Crystal record: RbK2Cu3Sb2 (R-3m)

This crystal was modelled from RbK2Cu3As2 (R-3m) by replacing As by Sb.

Structure relaxed by HSE06 in our DFT code. Relaxed separately: r2SCAN (our DFT code), the machine-learned potential PET-MAD-S 1.6 and PBEsol (our DFT code).

Computing times, on virtual CPUs of a shared AMD EPYC server
Method | k-points | One run
HSE06 (our DFT code) | 4×4×4 | 77 s on 2 CPUs
PBEsol (our DFT code) | 6×6×6 | 46 s on 1 CPU
r2SCAN (our DFT code) | 6×6×6 | 67 s on 1 CPU
mBJ (VASP) | 6×6×6 | not given
TASK (GPAW) | 6×6×6 | not given
DD-PBE0+SOC (our DFT code) | 3×3×3 | 2.2 min on 4 CPUs
PET-MAD-S 1.6 | n/a | under 1 s on 1 CPU
One run is the wall time to compute the 8-atom cell from scratch, at fixed geometry with those k-points, plus any analysis of its bands, orbitals and charges, which differs between methods. One run of DD-PBE0+SOC (our DFT code) leaves out the run for its permittivity. Semilocal runs correct the energies, forces and stresses of HSE06 (our DFT code) for a coarse k-mesh, and a single run's time leaves them out.

Spin-orbit coupling is left out of the properties listed below, though the crystal holds Sb.

The crystal is trigonal (R-3m). Its primitive cell in extended XYZ format, in Å:
8
Lattice="-6.1344 0 0 3.0672 -5.3125 0 3.0672 1.7708 7.3443" pbc="T T T"
K -3.067 -1.771 1.766
K 3.067 -1.771 5.579
Cu 0 -1.771 3.672
Cu 1.534 0.885 3.672
Cu -1.534 0.885 3.672
Sb 0 0 5.48
Sb 0 -3.542 1.864
Rb 0 0 0

At 0 K, PBEsol finds it unstable, with imaginary vibration at the zone centre (down to 38i cm⁻¹).

Property | Method and value
Band gap (eV) | HSE06 gives 1.82, r2SCAN gives 1.42, PBEsol gives 1.09
Formation energy (eV/atom) | HSE06 gives −0.341, r2SCAN gives −0.302, PET-MAD-S 1.6 gives −0.309, PBEsol gives −0.180
Volume per atom (Å³) | HSE06 gives 29.92, r2SCAN gives 28.90, PET-MAD-S 1.6 gives 28.89, PBEsol gives 27.73
Bulk modulus (GPa) | HSE06 gives 20, r2SCAN gives 22, PET-MAD-S 1.6 gives 21, PBEsol gives 22
Harmonic-mean hole mass (m_e) | r2SCAN gives 0.65, PBEsol gives 0.57
Shear modulus (GPa) | HSE06 gives 10, r2SCAN gives 12, PET-MAD-S 1.6 gives 10, PBEsol gives 12

In HSE06 the gap is direct.